Relaxed structures from a DFT study of Re on Sn's site in SnO2 (P42/mnm)

They can include metastable forms and reference structures, such as a clean host or a free molecule. Learned potentials proposed many of the starting structures, and made any amorphous part.

A periodic cell (O48ReSn23, charge +3), relaxed in r2SCAN:
72
Lattice="9.5187 0 0 0 9.5187 0 0 0 9.6027" pbc="T T T"
O 8.632 0.884 1.401
O 0.883 8.636 1.408
O 3.806 0.91 1.587
Sn 2.405 2.405 1.613
Sn 7.091 2.427 1.59
O 0.913 3.808 1.587
O 5.664 3.856 1.601
O 3.856 5.662 1.6
O 8.608 5.711 1.588
Sn 2.428 7.091 1.59
Sn 7.117 7.117 1.612
O 5.712 8.608 1.587
Sn 0.001 0.001 3.234
Sn 4.76 0 3.196
O 1.423 1.423 3.153
O 6.259 1.426 3.177
O 3.294 3.291 3.214
O 8.095 3.258 3.177
Sn 0 4.759 3.195
Sn 4.761 4.761 3.215
O 6.229 6.228 3.213
O 1.428 6.257 3.177
O 3.263 8.09 3.176
O 8.098 8.097 3.153
O 3.826 0.919 4.8
O 8.595 0.925 4.802
Sn 2.367 2.366 4.8
Sn 7.137 2.382 4.8
O 0.92 3.825 4.799
O 5.69 3.832 4.799
O 3.832 5.689 4.8
O 8.6 5.693 4.8
Sn 2.382 7.137 4.8
Sn 7.154 7.153 4.8
O 0.926 8.595 4.801
O 5.694 8.6 4.799
Sn 0.001 0.001 6.372
Sn 4.76 0 6.404
O 1.426 1.424 6.445
O 6.255 1.429 6.422
O 3.294 3.293 6.385
O 8.091 3.262 6.423
Sn 0.001 4.759 6.404
Sn 4.762 4.76 6.385
O 6.228 6.228 6.387
O 1.427 6.258 6.423
O 3.261 8.092 6.423
O 8.098 8.095 6.445
O 3.807 0.911 8.013
Sn 2.406 2.405 7.985
Sn 7.094 2.425 8.009
O 0.912 3.806 8.012
O 5.664 3.855 7.999
O 3.856 5.662 7.999
O 8.608 5.71 8.013
Sn 2.428 7.091 8.009
Sn 7.119 7.118 7.987
O 5.713 8.608 8.012
O 8.637 0.88 8.185
O 0.887 8.633 8.196
Re 0.003 0.001 9.601
Sn 4.76 0 9.601
O 1.356 1.358 9.602
O 6.21 1.468 9.601
O 3.28 3.279 9.601
O 8.053 3.307 9.601
Sn 0.001 4.759 9.601
Sn 4.762 4.76 9.601
O 1.468 6.21 9.601
O 6.241 6.241 9.601
O 3.31 8.05 9.602
O 8.162 8.161 9.602

A periodic cell (O48ReSn23, charge +1), relaxed in r2SCAN:
72
Lattice="9.5187 0 0 0 9.5187 0 0 0 9.6027" pbc="T T T"
O 8.633 0.894 1.54
O 0.895 8.632 1.54
O 3.816 0.916 1.584
Sn 2.388 2.388 1.609
Sn 7.147 2.383 1.583
O 0.916 3.816 1.584
O 5.685 3.842 1.583
O 3.843 5.685 1.583
O 8.612 5.712 1.584
Sn 2.384 7.146 1.583
Sn 7.141 7.141 1.608
O 5.712 8.612 1.584
Sn 0.006 0.004 3.208
Sn 4.765 0.006 3.193
O 6.236 1.448 3.182
O 1.464 1.464 3.191
O 3.314 3.314 3.191
O 8.082 3.294 3.182
Sn 0.006 4.765 3.193
Sn 4.766 4.765 3.194
O 1.449 6.235 3.183
O 6.216 6.216 3.19
O 3.294 8.081 3.182
O 8.064 8.065 3.19
O 3.85 0.94 4.793
O 8.596 0.932 4.794
Sn 2.393 2.392 4.791
Sn 7.143 2.388 4.793
O 0.94 3.85 4.793
O 5.691 3.838 4.793
O 3.838 5.691 4.792
O 8.589 5.678 4.793
Sn 2.389 7.142 4.793
Sn 7.137 7.137 4.791
O 0.932 8.595 4.795
O 5.678 8.588 4.793
Sn 0.004 0.005 6.381
Sn 4.765 0.005 6.393
O 6.236 1.449 6.404
O 1.464 1.463 6.392
O 3.314 3.313 6.392
O 8.081 3.294 6.404
Sn 0.006 4.765 6.393
Sn 4.765 4.765 6.392
O 1.449 6.235 6.404
O 6.216 6.215 6.393
O 3.293 8.081 6.404
O 8.065 8.065 6.392
O 3.816 0.916 8.001
O 8.632 0.895 8.048
Sn 2.388 2.388 7.974
Sn 7.147 2.383 8.005
O 0.916 3.815 8.001
O 5.685 3.841 8.002
O 3.841 5.686 8.002
O 8.613 5.713 8.001
Sn 2.383 7.147 8.005
Sn 7.142 7.141 7.975
O 0.894 8.632 8.047
O 5.713 8.612 8.001
Re 0.005 0.004 9.595
Sn 4.766 0.006 9.593
O 1.362 1.361 9.593
O 6.214 1.462 9.595
O 3.275 3.275 9.593
O 8.067 3.316 9.595
Sn 0.006 4.765 9.593
Sn 4.764 4.764 9.593
O 1.463 6.214 9.595
O 6.252 6.252 9.593
O 3.316 8.067 9.595
O 8.165 8.165 9.594

A periodic cell (O48ReSn23, charge +1, atomic moments summing to 2 μB), relaxed in r2SCAN:
72
Lattice="9.5187 0 0 0 9.5187 0 0 0 9.6027" pbc="T T T"
O 8.617 0.902 1.529
O 0.905 8.615 1.534
O 3.819 0.914 1.594
Sn 2.381 2.379 1.609
Sn 7.13 2.389 1.591
O 0.915 3.818 1.593
O 5.679 3.841 1.595
O 3.841 5.678 1.595
O 8.605 5.7 1.594
Sn 2.389 7.13 1.591
Sn 7.141 7.139 1.609
O 5.702 8.605 1.593
Sn 4.761 0 3.2
O 1.448 1.448 3.193
O 6.233 1.443 3.188
O 3.304 3.302 3.2
O 8.077 3.286 3.188
Sn 0.002 4.759 3.2
Sn 4.76 4.76 3.203
O 1.444 6.232 3.189
O 6.217 6.217 3.2
O 3.288 8.075 3.189
O 8.072 8.071 3.193
Sn 0.003 9.518 3.207
O 3.84 0.93 4.8
O 8.594 0.925 4.799
Sn 2.38 2.379 4.799
Sn 7.139 2.38 4.8
O 0.931 3.839 4.8
O 5.687 3.833 4.8
O 3.833 5.686 4.8
O 8.589 5.679 4.799
Sn 2.381 7.138 4.8
Sn 7.141 7.139 4.8
O 0.927 8.594 4.801
O 5.681 8.589 4.8
Sn 0 0.002 6.394
Sn 4.76 0 6.4
O 1.449 1.448 6.406
O 6.232 1.444 6.41
O 3.304 3.302 6.398
O 8.076 3.287 6.41
Sn 0.001 4.76 6.399
Sn 4.761 4.759 6.397
O 1.444 6.233 6.412
O 6.217 6.217 6.399
O 3.287 8.076 6.412
O 8.072 8.071 6.406
O 3.818 0.914 8.006
Sn 2.381 2.381 7.99
Sn 7.131 2.389 8.009
O 0.915 3.818 8.006
O 5.679 3.841 8.005
O 3.841 5.678 8.005
O 8.605 5.701 8.006
Sn 2.39 7.13 8.009
Sn 7.14 7.14 7.99
O 5.701 8.605 8.006
O 8.615 0.904 8.066
O 0.903 8.616 8.071
Re 0.001 0 9.601
Sn 4.76 0 9.601
O 1.388 1.388 9.601
O 6.208 1.462 9.601
O 3.281 3.28 9.601
O 8.058 3.312 9.601
Sn 0.001 4.76 9.601
Sn 4.76 4.76 9.601
O 1.462 6.207 9.602
O 6.239 6.239 9.601
O 3.313 8.057 9.601
O 8.132 8.131 9.601

A periodic cell (O48ReSn23, atomic moments summing to 1 μB), relaxed in r2SCAN:
72
Lattice="9.5187 0 0 0 9.5187 0 0 0 9.6027" pbc="T T T"
O 3.829 0.92 1.588
O 8.617 0.908 1.566
Sn 2.371 2.37 1.594
Sn 7.16 2.369 1.584
O 0.92 3.827 1.587
O 5.691 3.836 1.584
O 3.836 5.691 1.584
O 8.608 5.699 1.589
Sn 2.37 7.159 1.584
Sn 7.159 7.158 1.594
O 0.913 8.614 1.568
O 5.701 8.608 1.588
Sn 0.007 0.003 3.194
Sn 4.765 0.005 3.193
O 1.471 1.47 3.204
O 6.226 1.455 3.188
O 3.313 3.314 3.18
O 8.075 3.303 3.187
Sn 0.007 4.764 3.192
Sn 4.765 4.765 3.187
O 1.457 6.225 3.189
O 6.215 6.216 3.18
O 3.305 8.073 3.188
O 8.058 8.058 3.204
O 3.855 0.941 4.793
O 8.596 0.932 4.793
Sn 2.398 2.397 4.791
Sn 7.147 2.384 4.791
O 5.69 3.838 4.792
O 0.942 3.854 4.793
O 3.839 5.689 4.793
O 8.587 5.673 4.792
Sn 2.385 7.146 4.793
Sn 7.131 7.131 4.791
O 0.932 8.595 4.794
O 5.673 8.586 4.794
Sn 0.003 0.006 6.394
Sn 4.765 0.006 6.394
O 1.471 1.471 6.38
O 6.226 1.456 6.397
O 3.313 3.313 6.403
O 8.073 3.304 6.397
Sn 0.005 4.766 6.394
Sn 4.765 4.765 6.398
O 1.456 6.226 6.399
O 6.216 6.215 6.404
O 3.304 8.074 6.399
O 8.058 8.058 6.38
O 3.827 0.92 7.997
O 8.614 0.912 8.019
Sn 2.37 2.371 7.99
Sn 7.161 2.37 8.003
O 0.92 3.828 7.996
O 5.692 3.836 8
O 3.836 5.691 8.001
O 8.607 5.701 7.997
Sn 2.37 7.16 8.004
Sn 7.159 7.159 7.991
O 0.909 8.617 8.021
O 5.7 8.607 7.997
Re 0.005 0.004 9.595
Sn 4.766 0.006 9.593
O 1.4 1.4 9.593
O 6.205 1.47 9.594
O 3.287 3.287 9.593
O 8.06 3.325 9.594
Sn 0.006 4.765 9.593
Sn 4.765 4.764 9.593
O 1.47 6.205 9.595
O 6.241 6.24 9.594
O 3.325 8.06 9.596
O 8.127 8.127 9.594

A periodic cell (O48ReSn23, charge +2, atomic moments summing to 1 μB), relaxed in r2SCAN:
72
Lattice="9.5187 0 0 0 9.5187 0 0 0 9.6027" pbc="T T T"
Re 0.001 0 -0.001
O 8.633 0.886 1.491
O 0.886 8.633 1.492
O 3.81 0.913 1.589
Sn 2.399 2.398 1.62
Sn 7.116 2.404 1.589
O 0.914 3.81 1.589
O 5.673 3.847 1.595
O 3.847 5.672 1.595
O 8.607 5.709 1.59
Sn 2.405 7.115 1.588
Sn 7.122 7.121 1.62
O 5.71 8.606 1.589
Sn 0.001 0.001 3.219
Sn 4.76 0 3.199
O 1.442 1.442 3.178
O 6.246 1.434 3.182
O 3.304 3.303 3.21
O 8.086 3.273 3.182
Sn 0.001 4.759 3.199
Sn 4.76 4.76 3.209
O 1.436 6.244 3.182
O 6.216 6.216 3.21
O 3.276 8.083 3.181
O 8.078 8.077 3.178
O 3.837 0.928 4.8
O 8.594 0.926 4.801
Sn 2.375 2.374 4.799
Sn 7.138 2.382 4.8
O 0.93 3.837 4.8
O 5.69 3.831 4.8
O 3.831 5.688 4.8
O 8.591 5.682 4.8
Sn 2.383 7.137 4.8
Sn 7.146 7.145 4.799
O 0.927 8.593 4.8
O 5.683 8.59 4.8
Sn 0.001 0 6.382
Sn 4.76 0 6.401
O 1.443 1.442 6.421
O 6.244 1.435 6.418
O 3.304 3.303 6.388
O 8.085 3.275 6.418
Sn 0.001 4.759 6.401
Sn 4.761 4.759 6.39
O 1.435 6.245 6.418
O 6.217 6.216 6.389
O 3.275 8.085 6.418
O 8.078 8.076 6.421
O 3.81 0.912 8.01
Sn 2.399 2.398 7.978
Sn 7.116 2.404 8.011
O 0.914 3.809 8.01
O 5.673 3.847 8.005
O 3.847 5.672 8.004
O 8.607 5.709 8.01
Sn 2.405 7.115 8.011
Sn 7.122 7.121 7.979
O 5.711 8.606 8.01
O 8.634 0.885 8.108
O 0.887 8.633 8.11
Sn 4.76 0 9.601
O 1.355 1.354 9.601
O 6.214 1.458 9.601
O 3.275 3.274 9.601
O 8.062 3.306 9.601
Sn 0.001 4.759 9.601
Sn 4.761 4.76 9.601
O 1.459 6.213 9.601
O 6.246 6.245 9.601
O 3.307 8.061 9.601
O 8.165 8.164 9.601

A periodic cell (O48ReSn23, atomic moments summing to 2.9 μB), relaxed in r2SCAN:
72
Lattice="9.5187 0 0 0 9.5187 0 0 0 9.6027" pbc="T T T"
O 3.839 0.926 1.592
O 8.611 0.915 1.577
Sn 2.374 2.374 1.588
Sn 7.155 2.375 1.586
O 0.927 3.839 1.592
O 5.691 3.836 1.589
O 3.837 5.691 1.589
O 8.601 5.689 1.593
Sn 2.376 7.154 1.586
Sn 7.154 7.154 1.588
O 0.916 8.611 1.577
O 5.689 8.601 1.592
Sn 0.006 0.005 3.195
Sn 4.765 0.006 3.192
O 1.461 1.461 3.199
O 6.229 1.454 3.19
O 3.309 3.309 3.185
O 8.075 3.301 3.19
Sn 0.006 4.765 3.192
Sn 4.765 4.765 3.188
O 1.455 6.229 3.19
O 6.22 6.22 3.186
O 3.301 8.075 3.19
O 8.068 8.068 3.198
O 3.848 0.935 4.793
O 8.598 0.93 4.794
Sn 2.391 2.391 4.791
Sn 7.147 2.384 4.792
O 0.936 3.847 4.793
O 5.689 3.839 4.792
O 3.839 5.689 4.792
O 8.593 5.68 4.793
Sn 2.385 7.146 4.792
Sn 7.14 7.139 4.792
O 0.93 8.598 4.793
O 5.681 8.592 4.793
Sn 0.005 0.005 6.393
Sn 4.765 0.005 6.394
O 1.462 1.461 6.386
O 6.229 1.455 6.395
O 3.308 3.308 6.399
O 8.075 3.3 6.396
Sn 0.006 4.765 6.394
Sn 4.765 4.764 6.396
O 1.455 6.229 6.395
O 6.221 6.22 6.398
O 3.301 8.075 6.396
O 8.068 8.067 6.386
O 3.839 0.927 7.992
O 8.612 0.915 8.01
Sn 2.374 2.374 7.999
Sn 7.155 2.375 8.001
O 0.927 3.838 7.992
O 5.691 3.836 7.995
O 3.836 5.691 7.995
O 8.601 5.689 7.992
Sn 2.375 7.155 8.001
Sn 7.155 7.154 7.998
O 0.915 8.611 8.01
O 5.69 8.601 7.992
Re 0.004 0.004 9.595
Sn 4.766 0.005 9.593
O 1.448 1.448 9.595
O 6.213 1.465 9.595
O 3.303 3.303 9.594
O 8.065 3.317 9.594
Sn 0.006 4.765 9.593
Sn 4.765 4.764 9.592
O 1.465 6.212 9.595
O 6.225 6.225 9.594
O 3.317 8.064 9.594
O 8.079 8.079 9.594

A periodic cell (O96ReSn47, atomic moments summing to 1 μB), relaxed in r2SCAN:
144
Lattice="-9.5187 -9.5187 0 9.5187 -9.5187 0 0 -9.5187 9.6027" pbc="T T T"
O -1.456 -15.729 0.001
Sn -0.005 -14.276 0
O -3.303 -12.821 0
O 1.456 -12.828 0
O -6.21 -10.975 0
O -1.455 -10.974 0
O 3.308 -10.976 0
Sn -4.758 -9.524 0
Sn 0 -9.519 0
Sn 4.757 -9.514 0
O -8.128 -8.128 0
O -3.31 -8.062 0
O 1.454 -8.064 0
O 6.209 -8.063 0
O -6.235 -6.235 0
O -1.457 -6.21 0
O 3.302 -6.217 0
Sn -4.76 -4.76 0
Sn 0.004 -4.762 0
Sn 4.759 -4.76 0
O -3.285 -3.284 0
O 1.456 -3.309 -0.001
O -1.392 -1.392 0
Re 0 0 0
O -0.904 -18.134 1.585
Sn -2.367 -16.672 1.595
Sn 2.371 -16.666 1.606
O -3.83 -15.208 1.6
O 0.919 -15.217 1.593
O -0.922 -13.353 1.603
O 3.836 -13.356 1.595
O -5.689 -13.349 1.6
Sn -7.154 -11.885 1.594
Sn -2.379 -11.898 1.602
Sn 2.379 -11.899 1.599
Sn 7.147 -11.89 1.607
O -8.616 -10.422 1.585
O -3.834 -10.44 1.603
O 0.925 -10.445 1.597
O 5.697 -10.438 1.593
O -5.699 -8.6 1.593
O -0.927 -8.593 1.597
O 3.833 -8.598 1.603
Sn -2.381 -7.139 1.599
Sn 2.378 -7.14 1.601
O -3.837 -5.683 1.594
O 0.921 -5.685 1.603
O -0.919 -3.822 1.593
O -1.462 -20.499 3.21
Sn -0.001 -19.038 3.21
O -3.295 -17.591 3.201
O 1.461 -17.576 3.209
O -6.213 -15.732 3.198
O -1.446 -15.744 3.2
O 3.306 -15.731 3.198
Sn -4.76 -14.278 3.195
Sn 0.001 -14.284 3.201
Sn 4.759 -14.279 3.203
O -8.073 -12.814 3.201
O -3.306 -12.825 3.198
O 1.459 -12.831 3.198
O 6.211 -12.826 3.198
O -6.225 -10.965 3.2
O -1.456 -10.975 3.2
O 3.311 -10.979 3.198
Sn -4.765 -9.518 3.201
Sn 0 -9.519 3.196
Sn 4.764 -9.521 3.201
O -3.312 -8.06 3.198
O 1.455 -8.064 3.199
O -1.46 -6.208 3.198
Sn -0.002 -4.755 3.201
O 0.926 -19.964 4.814
O -5.681 -18.11 4.798
O -0.927 -18.111 4.814
O 3.838 -18.11 4.805
Sn -7.135 -16.653 4.797
Sn -2.38 -16.658 4.802
Sn 2.384 -16.654 4.806
O -8.591 -15.199 4.798
O -3.834 -15.203 4.799
O 0.928 -15.199 4.805
O 5.684 -15.204 4.804
O -5.685 -13.353 4.799
O -0.928 -13.358 4.798
O 3.833 -13.354 4.804
O 8.59 -13.358 4.805
Sn -7.139 -11.899 4.802
Sn -2.385 -11.903 4.797
Sn 2.379 -11.899 4.801
Sn 7.134 -11.904 4.806
O -3.839 -10.447 4.798
O 0.926 -10.446 4.789
O 5.68 -10.447 4.805
O -0.927 -8.593 4.789
Sn -2.38 -7.139 4.801
Sn 0.001 -23.802 6.402
O 1.459 -22.349 6.405
O -1.456 -20.493 6.404
O 3.311 -20.497 6.405
Sn -4.765 -19.036 6.402
Sn -0.001 -19.038 6.407
Sn 4.764 -19.039 6.402
O -3.312 -17.578 6.405
O 1.455 -17.582 6.404
O 6.223 -17.591 6.403
O -6.212 -15.731 6.405
O -1.46 -15.726 6.405
O 3.305 -15.732 6.405
O 8.072 -15.743 6.402
Sn -4.76 -14.278 6.4
Sn -0.002 -14.273 6.402
Sn 4.759 -14.279 6.408
O -3.307 -12.826 6.405
O 1.446 -12.813 6.403
O 6.212 -12.825 6.405
O -1.461 -10.981 6.394
O 3.294 -10.966 6.402
Sn 0 -9.519 6.393
O 1.461 -8.058 6.394
O 0.918 -24.735 8.01
O -0.922 -22.872 8.001
O 3.836 -22.875 8.009
Sn -2.379 -21.417 8.002
Sn 2.38 -21.418 8.004
O -3.834 -19.959 8
O 0.926 -19.964 8.005
O 5.697 -19.957 8.01
O -5.698 -18.119 8.01
O -0.927 -18.112 8.006
O 3.833 -18.117 8
O 8.615 -18.135 8.018
Sn -7.148 -16.666 7.996
Sn -2.381 -16.658 8.004
Sn 2.378 -16.659 8.001
Sn 7.153 -16.672 8.008
O -3.837 -15.201 8.009
O 0.921 -15.204 8
O 5.688 -15.208 8.003
O -0.919 -13.34 8.01
O 3.829 -13.349 8.003
Sn -2.372 -11.89 7.997
Sn 2.366 -11.885 8.008
O 0.903 -10.423 8.018

A periodic cell (O96ReSn47, atomic moments summing to 2.9 μB), relaxed in r2SCAN:
144
Lattice="-9.5187 -9.5187 0 9.5187 -9.5187 0 0 -9.5187 9.6027" pbc="T T T"
O -1.455 -15.731 0.001
Sn 0 -14.278 0
O -3.304 -12.822 0
O 1.456 -12.824 0
O -6.212 -10.974 0.001
O -1.455 -10.973 0
O 3.305 -10.975 0
Sn -4.76 -9.519 0
Sn 0 -9.519 0
Sn 4.759 -9.519 0
O -8.08 -8.08 0
O -3.306 -8.063 0
O 1.454 -8.064 0
O 6.212 -8.064 0
O -6.219 -6.219 0
O -1.456 -6.214 0
O 3.304 -6.215 0
Sn -4.76 -4.76 0
Sn 0 -4.76 0
Sn 4.759 -4.76 0
O -3.301 -3.3 0
O 1.455 -3.307 0
O -1.439 -1.439 0
Re 0 0 0
O -0.91 -18.128 1.578
Sn -2.373 -16.665 1.595
Sn 2.374 -16.664 1.598
O -3.832 -15.206 1.601
O 0.924 -15.205 1.6
O -5.687 -13.351 1.601
O -0.924 -13.353 1.601
O 3.835 -13.354 1.6
Sn -7.146 -11.892 1.595
Sn -2.379 -11.898 1.601
Sn 2.38 -11.899 1.601
Sn 7.145 -11.893 1.598
O -8.61 -10.428 1.578
O -3.834 -10.442 1.601
O 0.925 -10.444 1.601
O 5.686 -10.442 1.6
O -5.686 -8.595 1.6
O -0.926 -8.594 1.601
O 3.834 -8.596 1.601
Sn -2.38 -7.139 1.601
Sn 2.379 -7.14 1.601
O -3.835 -5.684 1.6
O 0.923 -5.685 1.601
O -0.924 -3.833 1.6
O -1.455 -20.492 3.203
Sn 0 -19.038 3.202
O -3.296 -17.59 3.198
O 1.454 -17.583 3.202
O -6.214 -15.733 3.201
O -1.448 -15.743 3.198
O 3.303 -15.734 3.198
Sn -4.76 -14.278 3.198
Sn 0.001 -14.28 3.201
Sn 4.759 -14.278 3.202
O -8.071 -12.814 3.198
O -3.305 -12.824 3.201
O 1.456 -12.825 3.202
O 6.215 -12.822 3.198
O -6.224 -10.967 3.198
O -1.455 -10.974 3.202
O 3.305 -10.975 3.202
Sn -4.761 -9.518 3.201
Sn 0 -9.519 3.2
Sn 4.76 -9.52 3.201
O -3.306 -8.063 3.202
O 1.455 -8.064 3.202
O -1.456 -6.214 3.202
Sn -0.001 -4.759 3.201
O 0.924 -19.962 4.802
O -5.682 -18.111 4.801
O -0.925 -18.113 4.802
O 3.836 -18.111 4.803
Sn -7.138 -16.656 4.802
Sn -2.38 -16.658 4.801
Sn 2.381 -16.657 4.801
O -8.592 -15.201 4.801
O -3.834 -15.203 4.8
O 0.927 -15.201 4.803
O 5.684 -15.203 4.803
O -5.685 -13.353 4.8
O -0.927 -13.356 4.801
O 3.834 -13.353 4.803
O 8.592 -13.356 4.803
Sn -7.14 -11.898 4.801
Sn -2.381 -11.9 4.802
Sn 2.379 -11.899 4.803
Sn 7.137 -11.9 4.802
O -3.837 -10.445 4.801
O 0.925 -10.444 4.801
O 5.682 -10.445 4.803
O -0.925 -8.594 4.801
Sn -2.38 -7.14 4.803
Sn 0.001 -23.798 6.403
O 1.456 -22.343 6.402
O -1.455 -20.493 6.401
O 3.306 -20.494 6.402
Sn -4.761 -19.037 6.403
Sn 0 -19.038 6.403
Sn 4.76 -19.038 6.403
O -3.306 -17.581 6.402
O 1.455 -17.583 6.401
O 6.223 -17.59 6.406
O -6.215 -15.734 6.405
O -1.456 -15.732 6.402
O 3.305 -15.733 6.402
O 8.071 -15.742 6.406
Sn -4.76 -14.278 6.401
Sn -0.001 -14.277 6.403
Sn 4.759 -14.278 6.405
O -3.304 -12.822 6.406
O 1.448 -12.814 6.406
O 6.214 -12.823 6.402
O -1.455 -10.973 6.401
O 3.295 -10.967 6.406
Sn 0 -9.519 6.402
O 1.454 -8.064 6.401
O 0.923 -24.724 8.004
O -0.924 -22.872 8.002
O 3.835 -22.873 8.004
Sn -2.379 -21.417 8.002
Sn 2.38 -21.418 8.002
O -3.834 -19.961 8.002
O 0.925 -19.963 8.003
O 5.686 -19.961 8.004
O -5.686 -18.114 8.004
O -0.926 -18.113 8.003
O 3.834 -18.114 8.002
O 8.609 -18.128 8.026
Sn -7.145 -16.664 8.005
Sn -2.38 -16.658 8.002
Sn 2.379 -16.658 8.002
Sn 7.146 -16.665 8.008
O -3.836 -15.203 8.003
O 0.923 -15.204 8.002
O 5.687 -15.206 8.003
O -0.924 -13.352 8.004
O 3.832 -13.351 8.003
Sn -2.374 -11.893 8.005
Sn 2.373 -11.892 8.008
O 0.909 -10.428 8.025

A periodic cell (O96ReSn47, charge +3), relaxed in r2SCAN:
144
Lattice="-9.5187 -9.5187 0 9.5187 -9.5187 0 0 -9.5187 9.6027" pbc="T T T"
O -1.456 -15.741 0
Sn -0.002 -14.266 0
O -3.307 -12.826 0
O 1.468 -12.839 0
O -6.221 -10.976 0
O -1.458 -10.978 0
O 3.32 -10.987 0
Sn -4.747 -9.521 0
Sn 0.001 -9.519 0
Sn 4.747 -9.517 0
O -8.166 -8.166 0
O -3.32 -8.051 0
O 1.459 -8.06 0
O 6.221 -8.062 0
O -6.241 -6.242 0
O -1.468 -6.2 0
O 3.308 -6.212 0
Sn -4.759 -4.76 0
Sn 0.002 -4.772 0
Sn 4.76 -4.76 0
O -3.277 -3.277 0
O 1.457 -3.298 0
Re 0.001 0 0
O -0.884 -18.156 1.412
O -8.636 -10.403 1.412
Sn -2.428 -16.61 1.591
Sn 2.403 -16.635 1.62
O -3.849 -15.188 1.605
O 0.912 -15.244 1.585
O -5.669 -13.369 1.605
O -0.927 -13.369 1.604
O 3.843 -13.362 1.599
Sn -7.09 -11.948 1.592
Sn -2.381 -11.9 1.598
Sn 2.381 -11.9 1.599
Sn 7.117 -11.921 1.619
O -3.849 -10.446 1.604
O 0.93 -10.448 1.592
O 5.726 -10.43 1.585
O -5.726 -8.608 1.585
O -0.929 -8.591 1.592
O 3.85 -8.592 1.604
Sn -2.38 -7.139 1.599
Sn 2.382 -7.138 1.598
O -3.842 -5.676 1.599
O 0.927 -5.67 1.604
O -0.911 -3.794 1.585
O -1.423 -20.46 3.158
O -3.256 -17.613 3.18
O 1.423 -17.614 3.158
O -1.423 -15.782 3.18
O -6.213 -15.733 3.198
O 3.295 -15.744 3.22
Sn -4.759 -14.279 3.212
Sn 0.003 -14.281 3.199
Sn 4.76 -14.278 3.207
O -8.095 -12.774 3.18
O -3.305 -12.824 3.199
O 1.462 -12.834 3.199
O 6.225 -12.812 3.22
O -1.451 -10.971 3.197
O 3.316 -10.981 3.198
O -6.263 -10.942 3.18
Sn -4.762 -9.517 3.198
Sn 0 -9.519 3.172
Sn 4.763 -9.522 3.199
O -3.316 -8.056 3.198
O 1.452 -8.067 3.197
O -1.462 -6.203 3.198
Sn -0.002 -4.757 3.198
Sn 0.001 -19.039 3.263
O -0.921 -22.866 4.799
Sn -2.373 -21.412 4.821
O -3.828 -19.959 4.799
O 0.927 -19.965 4.815
O -0.926 -18.112 4.814
O 3.828 -18.118 4.799
Sn -2.381 -16.657 4.806
Sn 2.374 -16.664 4.821
O -3.831 -15.206 4.8
O 0.921 -15.209 4.799
O 5.687 -15.205 4.803
O -5.686 -13.351 4.8
O 3.832 -13.351 4.803
O -0.921 -13.348 4.803
Sn -7.137 -11.901 4.806
Sn -2.373 -11.893 4.782
Sn 2.381 -11.9 4.796
O -3.828 -10.439 4.803
O 0.927 -10.444 4.79
O -0.926 -8.592 4.788
O 3.829 -8.597 4.803
Sn -2.382 -7.137 4.796
Sn 2.374 -7.145 4.781
O 0.921 -5.69 4.803
Sn -0.002 -9.517 6.34
Sn 0.003 -23.8 6.404
O 1.463 -22.354 6.404
O -1.451 -20.489 6.405
O 3.316 -20.501 6.404
Sn -4.762 -19.035 6.404
Sn 0 -19.038 6.431
Sn 4.763 -19.041 6.404
O -3.315 -17.576 6.404
O 1.452 -17.586 6.405
O 6.263 -17.614 6.422
O 8.095 -15.782 6.422
O -6.224 -15.744 6.382
O -1.462 -15.723 6.404
O 3.306 -15.733 6.404
Sn -4.759 -14.278 6.395
Sn -0.002 -14.276 6.404
Sn 4.76 -14.278 6.39
O -3.294 -12.813 6.383
O 1.424 -12.775 6.422
O 6.214 -12.824 6.404
O -1.422 -10.943 6.443
O 3.257 -10.944 6.422
O 1.424 -8.096 6.444
O 0.912 -24.763 8.017
O -0.926 -22.887 7.998
O 3.842 -22.881 8.003
Sn -2.381 -21.419 8.005
Sn 2.381 -21.419 8.004
O -3.849 -19.965 7.998
O 0.93 -19.967 8.01
O 5.726 -19.949 8.017
O -5.725 -18.126 8.017
O -0.929 -18.109 8.011
O 3.849 -18.111 7.998
Sn -2.38 -16.657 8.004
Sn 2.381 -16.657 8.004
Sn -7.115 -16.635 7.982
Sn 7.092 -16.61 8.01
O -3.842 -15.196 8.003
O 0.928 -15.188 7.998
O 5.67 -15.188 7.997
O 3.85 -13.369 7.998
O -0.911 -13.313 8.017
Sn -2.402 -11.921 7.983
Sn 2.428 -11.947 8.011
O 8.636 -18.155 8.187
O 0.884 -10.401 8.189
O -1.353 -10.872 9.602
